Relaxed structures: CoB

In CoB, every Co atom was replaced by Ni, Pd or Pt. Each began in the structure of CoB, and the atoms and the lattice relaxed within its symmetry.

PdB (Pnma), unstable to distortion according to a learned potential, relaxed in r2SCAN (VASP):
{"group": "Pnma", "cell": {"a": 6.491, "b": 3.177, "c": 4.157}, "sites": [["B", "4c", 0.0196, 0.25, 0.5564], ["Pd", "4c", 0.1719, 0.25, 0.0632]]}

PtB (Pnma), held on the lattice of CoB, relaxed in r2SCAN (VASP):
{"group": "Pnma", "cell": {"a": 5.116, "b": 3.044, "c": 3.886}, "sites": [["B", "4c", 0.039, 0.25, 0.6101], ["Pt", "4c", 0.1765, 0.25, 0.1059]]}
